Relaxed structures: Ca3Al2Ge4

Films of Ca3Al2Ge4 with (010) faces were cut to different thicknesses. Each has the bulk's composition, and bare surfaces. Indices refer to the conventional cell of the ordered crystal (C2/m). The in-plane lattice was held at the bulk's, and all atoms relaxed.

Ca3Al2Ge4 (C2/m), relaxed in PBEsol (GPAW):
{"group": "C2/m", "cell": {"a": 11.926, "b": 4.097, "c": 8.553, "beta": 110.58}, "sites": [["Al", "4i", 0.2036, 0.5, 0.3553], ["Ca", "2a", 0, 0, 0], ["Ca", "4i", 0.1097, 0.5, 0.6912], ["Ge", "4i", 0.0925, 0, 0.3902], ["Ge", "4i", 0.2093, 0.5, 0.056]]}

The (010) surface of Ca3Al2Ge4 (C2/m), 4.1 Å film, relaxed in r2SCAN (VASP):
18
Lattice="8.6071 -0.0775 0 -4.319 11.4299 0 0 0 15.0483" pbc="T T F"
Ca 5.61 1.269 6.372
Ca -1.322 10.084 6.372
Al 2.225 2.399 6.485
Al 2.063 8.953 6.485
Ge -0.329 2.485 6.563
Ge 3.241 4.752 6.648
Ge 1.048 6.6 6.648
Ge 4.617 8.867 6.563
Ca -2.159 5.715 6.79
Ca 0 0 8.259
Ge 3.207 0.885 8.401
Ge 1.081 10.467 8.401
Ge 6.777 3.152 8.486
Ge -2.489 8.2 8.486
Al 4.222 3.238 8.563
Al 0.066 8.114 8.563
Ca 0.838 4.369 8.676
Ca 3.45 6.984 8.676

The (010) surface of Ca3Al2Ge4 (C2/m), 4.1 Å film, relaxed in PBEsol (GPAW):
18
Lattice="8.5528 -0.0005 0 -4.1917 11.1657 0 0 0 15.0483" pbc="T T F"
Ca 5.574 1.301 6.362
Ca -1.213 9.864 6.362
Al 2.25 2.329 6.48
Ge -0.311 2.49 6.524
Ge 4.672 8.675 6.524
Al 2.111 8.836 6.48
Ge 3.254 4.716 6.597
Ge 1.107 6.45 6.597
Ca -2.096 5.583 6.809
Ca 0 0 8.239
Ge 3.203 0.867 8.451
Ge 6.768 3.092 8.525
Ge -2.407 8.073 8.525
Ge 1.158 10.298 8.451
Al 4.207 3.253 8.568
Al 0.154 7.912 8.568
Ca 0.882 4.282 8.686
Ca 3.479 6.884 8.686

The (010) surface of Ca3Al2Ge4 (C2/m), 6.1 Å film, relaxed in r2SCAN (VASP):
27
Lattice="8.6071 -0.0775 0 -4.319 11.4299 0 0 0 17.0965" pbc="T T F"
Ge 3.679 4.289 6.237
Ca -2.159 5.715 6.158
Ge 0.609 7.063 6.237
Ge -0.483 2.872 6.339
Ge 4.771 8.48 6.339
Ca 5.414 1.543 6.484
Ca -1.126 9.81 6.484
Al 2.02 2.521 6.72
Al 2.268 8.832 6.72
Ca 0 0 8.548
Ge 3.019 1.02 8.548
Ge 7.047 2.808 8.548
Al 4.16 3.418 8.548
Ca 0.803 4.778 8.548
Ca 3.485 6.574 8.548
Al 0.128 7.934 8.548
Ge -2.759 8.544 8.548
Ge 1.269 10.333 8.548
Al 2.02 2.521 10.376
Al 2.268 8.832 10.376
Ca 5.414 1.543 10.612
Ca -1.126 9.81 10.612
Ge -0.483 2.872 10.757
Ge 4.771 8.48 10.757
Ge 3.679 4.289 10.86
Ca -2.159 5.715 10.939
Ge 0.609 7.063 10.86

The (010) surface of Ca3Al2Ge4 (C2/m), 6.1 Å film, relaxed in PBEsol (GPAW):
27
Lattice="8.5528 -0.0005 0 -4.1917 11.1657 0 0 0 17.0965" pbc="T T F"
Ge -0.369 2.79 6.337
Ge 3.69 4.272 6.254
Ca -2.096 5.583 6.323
Ge 0.671 6.893 6.254
Ge 4.73 8.375 6.337
Ca 5.487 1.525 6.378
Ca -1.126 9.64 6.378
Al 2.164 2.326 6.663
Al 2.197 8.839 6.663
Ca 0 0 8.548
Ge 3.121 0.79 8.548
Ge 7.043 2.801 8.548
Al 4.211 3.336 8.548
Ca 0.913 4.605 8.548
Ca 3.448 6.56 8.548
Al 0.15 7.83 8.548
Ge -2.681 8.364 8.548
Ge 1.24 10.376 8.548
Al 2.164 2.326 10.434
Al 2.197 8.839 10.434
Ca 5.487 1.525 10.719
Ca -1.126 9.64 10.719
Ge -0.369 2.79 10.76
Ge 3.69 4.272 10.842
Ca -2.096 5.583 10.774
Ge 0.671 6.893 10.842
Ge 4.73 8.375 10.76

The (010) surface of Ca3Al2Ge4 (C2/m), 8.2 Å film, relaxed in r2SCAN (VASP):
36
Lattice="8.6071 -0.0775 0 -4.319 11.4299 0 0 0 19.1448" pbc="T T F"
Ge -0.682 2.797 6.335
Ge 4.97 8.556 6.335
Ge 3.183 4.749 6.48
Ca -2.159 5.715 6.516
Ge 1.105 6.603 6.48
Ca 5.43 1.421 6.601
Al 1.785 2.72 6.627
Al 2.503 8.632 6.627
Ca -1.142 9.931 6.601
Ca 0 0 8.235
Ge 2.907 1.16 8.268
Ge 1.381 10.193 8.268
Ge 6.834 3.279 8.566
Al 4.146 3.51 8.588
Al 0.142 7.842 8.588
Ge -2.545 8.073 8.566
Ca 0.857 4.581 8.829
Ca 3.431 6.771 8.829
Ca 5.591 1.057 10.315
Ca -1.303 10.296 10.315
Al 2.302 2.127 10.556
Ge -0.386 2.358 10.579
Ge 4.674 8.994 10.579
Al 1.986 9.225 10.556
Ge 3.54 4.478 10.877
Ca -2.159 5.715 10.909
Ge 0.748 6.874 10.877
Al 4.662 2.917 12.518
Ca 1.018 4.216 12.544
Ca 3.271 7.136 12.544
Al -0.374 8.435 12.518
Ca 0 0 12.629
Ge 3.265 0.888 12.664
Ge 1.024 10.464 12.664
Ge 7.13 2.841 12.809
Ge -2.841 8.512 12.809

The (010) surface of Ca3Al2Ge4 (C2/m), 8.2 Å film, relaxed in PBEsol (GPAW):
36
Lattice="8.5528 -0.0005 0 -4.1917 11.1657 0 0 0 19.1448" pbc="T T F"
Ge -0.632 2.729 6.313
Ge 4.993 8.437 6.313
Ge 3.23 4.715 6.426
Ge 1.131 6.45 6.426
Ca -2.096 5.583 6.528
Ca 5.423 1.425 6.564
Al 1.856 2.629 6.565
Al 2.505 8.536 6.565
Ca -1.062 9.74 6.564
Ca 0 0 8.27
Ge 2.93 1.114 8.303
Ge 1.431 10.051 8.303
Ge 6.83 3.25 8.55
Al 4.158 3.487 8.561
Al 0.203 7.679 8.561
Ge -2.469 7.915 8.55
Ca 0.921 4.443 8.797
Ca 3.44 6.723 8.797
Ca 5.536 1.14 10.348
Ca -1.175 10.025 10.348
Al 2.299 2.096 10.584
Ge -0.374 2.332 10.594
Ge 4.735 8.833 10.594
Al 2.062 9.069 10.584
Ge 3.527 4.468 10.842
Ge 0.834 6.697 10.842
Ca -2.096 5.583 10.874
Ca 0 0 12.617
Al 4.601 2.953 12.579
Ca 1.034 4.158 12.581
Ca 3.327 7.008 12.581
Al -0.239 8.212 12.579
Ge 3.226 0.867 12.719
Ge 1.135 10.298 12.719
Ge 7.089 2.854 12.832
Ge -2.728 8.311 12.832
